Crystal record: WRu2Si (P4/mmm)

The starting structure is a calculated one from the Alexandria database (agm003186703).

How was it computed?
Our DFT code relaxed the cell in r2SCAN, with our DFT code's soft PAW datasets, plane waves to 500 eV, Gaussian smearing of 0.1 eV. A copy was also relaxed with PBEsol (our DFT code).

Computing times, on virtual CPUs of a shared AMD EPYC server
Method | k-points | One run
r2SCAN (our DFT code) | 14×14×6 | 28 s on 1 CPU
r2SCAN (VASP) | 14×14×6 | not given
PBEsol (our DFT code) | 14×14×6 | 25 s on 1 CPU
rSCAN (VASP) | 14×14×6 | not given
SCAN+rVV10 (VASP) | 14×14×6 | not given
HSE06 (our DFT code) | 11×11×5 | 35 s on 2 CPUs
RPA@r2SCAN (VASP) | n/a | not given
PBEsol+DMFT (w2dynamics) | 20×20×10 | not given
One run is the wall time to compute the 4-atom cell from scratch, at fixed geometry with those k-points, plus any analysis of its bands, orbitals and charges, which differs between methods. The RPA's time for a cell covers about twenty starts of its program, on the primitive cell and several k-meshes, which count as one run. DMFT's k-points and times are for primitive cells, which can have fewer atoms, and one run covers its bands and all the iterations of its loop.

The plasma energy is the unscreened one, from the bands' slopes on the Fermi surface, which was sampled on a fine grid of its own, and not on the k-mesh. It is not the plasmon's energy, which is shifted by transitions between bands. Among metals that have been measured, Drude fits to optical data mostly come within 10% of such values for simple and noble metals. They are up to about 40% lower for transition metals and their compounds, and lower still for strongly correlated ones. The mean over directions is a root mean square, and can be far from the value in any one direction: here the values in the basal plane and along c differ by a factor of up to 1.8. Spin-orbit coupling can matter with W: in tests on metals with 5d elements, it lowered the plasma energy by 5% typically and 17% at most. The product ρλ of resistivity and mean free path follows from the Fermi surface alone, which was sampled on a fine grid of its own, and not on the k-mesh. It assumes one mean free path λ for all electrons, and gives neither ρ nor λ by itself. The smaller it is, the less resistivity a thin film's or wire's surfaces add. As a guide to real films it is rough: among metals that have been measured, fits to resistivity against thickness match it for some, and are larger for most, at times tenfold. The mean over directions is a harmonic one, and can be far from the value in any one direction: here the values in the basal plane and along c differ by a factor of up to 2.8. Spin-orbit coupling can matter with W: in tests on W and Pt, it raised ρλ by 10 to 25%.

Where are the atoms?
data_WRu2Si
_symmetry_space_group_name_H-M 'P4/mmm'
_symmetry_Int_Tables_number 123
_cell_length_a 2.854
_cell_length_b 2.854
_cell_length_c 6.608
_cell_angle_alpha 90
_cell_angle_beta 90
_cell_angle_gamma 90
loop_
_atom_site_label
_atom_site_fract_x
_atom_site_fract_y
_atom_site_fract_z
Si1 0.5 0.5 0.5
Ru1 0 0 0.2822
W1 0.5 0.5 0

What does the calculation predict?
Method | Formation energy (eV/atom) | Volume per atom (Å³) | Drude plasma energy (mean over directions), in eV | Resistivity times mean free path, ρλ (mean over directions), in 10⁻¹⁶ Ω m²
r2SCAN | −0.368 | 13.46 | 6.24 | 8.69
PBEsol | −0.398 | 13.34 | 6.24 | 8.24

It has no band gap in r2SCAN, and the states at the Fermi level are mainly Ru d and W d. It has none in HSE06 either. Dynamical mean-field theory (PBEsol+DMFT in w2dynamics; U = 4.7 eV and J = 0.62 eV on Ru d) describes the paramagnet at 600 K. Such results depend on U and J. The paramagnet is a Fermi liquid. It has a mass enhancement of 1.1 and no large unscreened d moment.

What is known of its stability?
At 0 K, PBEsol finds an imaginary vibration in a supercell of 576 atoms, which may only come from too few k-points. The RPA's numerical error is about 5 meV per atom in a crystal with a clear gap and 15 in one without, or at times three times that, so it doesn't resolve smaller differences. In RPA@r2SCAN (VASP), at the r2SCAN geometry, this crystal's formation energy from the elements is −0.311 eV/atom.